Relaxed structures: Ta5TiC6

The amount of Ge in Ta5TiC6 was varied, by putting it in place of one C atom (site 1 of 4) in cells of 24 and 12 atoms. In each cell the atoms and the lattice relaxed.

Ta5TiC6 (Cmmm), relaxed in PBEsol (VASP):
{"group": "Cmmm", "cell": {"a": 4.426, "b": 13.246, "c": 4.428}, "sites": [["C", "2b", 0, 0.5, 0], ["C", "2d", 0, 0, 0.5], ["C", "4i", 0, 0.1652, 0], ["C", "4j", 0, 0.3329, 0.5], ["Ta", "2c", 0, 0.5, 0.5], ["Ta", "4i", 0, 0.3351, 0], ["Ta", "4j", 0, 0.1648, 0.5], ["Ti", "2a", 0, 0, 0]]}

Ge substituting for C (site 1 of 4) in Ta5TiC6 (Cmmm), 8.33% Ge, relaxed in PBEsol (VASP):
24
Lattice="4.5024 0.0024 4.4998 -4.5024 -0.0024 4.4998 2.2476 -6.7335 0" pbc="T T T"
Ta 2.214 -4.727 2.25
C -0.003 -4.497 2.25
Ge 2.251 -2.288 2.25
Ta -0.167 -2.191 2.25
C 0.007 -0.061 2.25
Ta -2.252 -2.191 4.335
C -0.003 -6.717 4.502
C 4.5 -6.715 4.497
C -2.255 -4.511 4.503
Ta -0.003 -4.518 4.492
C 2.247 -4.509 4.496
Ta 4.499 -4.516 4.507
C -0.001 -2.224 4.5
C 4.501 -2.222 4.5
Ti 0.001 -0.006 4.509
Ta 2.25 -2.188 4.665
C 2.249 -6.711 6.75
Ta 4.483 -6.725 6.75
Ta 0.029 -6.584 6.75
Ta 2.266 -4.518 6.75
C -0.009 -4.443 6.75
C 2.25 -2.272 6.75
Ta 0.164 -2.196 6.75
Ti 0.001 -0.006 8.99

Ge substituting for C (site 1 of 4) in Ta5TiC6 (Cmmm), 16.7% Ge, relaxed in PBEsol (VASP):
12
Lattice="4.3689 0 0 0 0 4.3722 2.1845 -8.5406 0" pbc="T T T"
Ti 2.184 -8.45 0
C 4.369 -8.402 0
Ta 4.369 -6.335 0
C 2.184 -6.214 0
C 4.369 -2.084 0
Ta 2.184 -2.007 0
C 2.184 -8.416 2.186
Ta 4.369 -8.413 2.186
Ta 2.184 -6.283 2.186
C 4.369 -6.218 2.186
Ge 2.184 -3.48 2.186
Ta 4.369 -2.022 2.186
